Relaxed structures: InAlN2

The crystal structure of InAlN2 was changed from Cm to I-42d or Pna21. The composition was held, and the atoms and the lattice relaxed within each structure's symmetry.

InAlN2 (Cm), relaxed in r2SCAN (VASP):
{"group": "Cm", "cell": {"a": 12.189, "b": 3.306, "c": 7.92, "beta": 105.07}, "sites": [["Al", "2a", 0.0611, 0.5, 0.114], ["Al", "2a", 0.2185, 0, 0.4336], ["Al", "2a", 0.2757, 0, 0.0659], ["In", "2a", 0.1151, 0.5, 0.7245], ["In", "2a", 0.3843, 0.5, 0.7873], ["In", "2a", 0.4412, 0.5, 0.3761], ["N", "2a", 0.1054, 0, 0.5546], ["N", "2a", 0.1525, 0, 0.1847], ["N", "2a", 0.2619, 0.5, 0.9411], ["N", "2a", 0.3022, 0.5, 0.5028], ["N", "2a", 0.4287, 0, 0.2043], ["N", "2a", 0.4931, 0, 0.8711]]}

InAlN2 (I-42d), relaxed in r2SCAN (VASP):
{"group": "I-42d", "cell": {"a": 4.709, "c": 9.183}, "sites": [["Al", "4a", 0, 0, 0], ["In", "4b", 0, 0, 0.5], ["N", "8d", 0.2009, 0.25, 0.125]]}

InAlN2 (Pna21), relaxed in r2SCAN (VASP):
{"group": "Pna2_1", "cell": {"a": 5.715, "b": 6.647, "c": 5.362}, "sites": [["Al", "4a", 0.076, 0.1256, 0.0045], ["In", "4a", 0.0909, 0.6235, 0.0017], ["N", "4a", 0.0592, 0.1029, 0.3557], ["N", "4a", 0.1045, 0.6473, 0.4081]]}
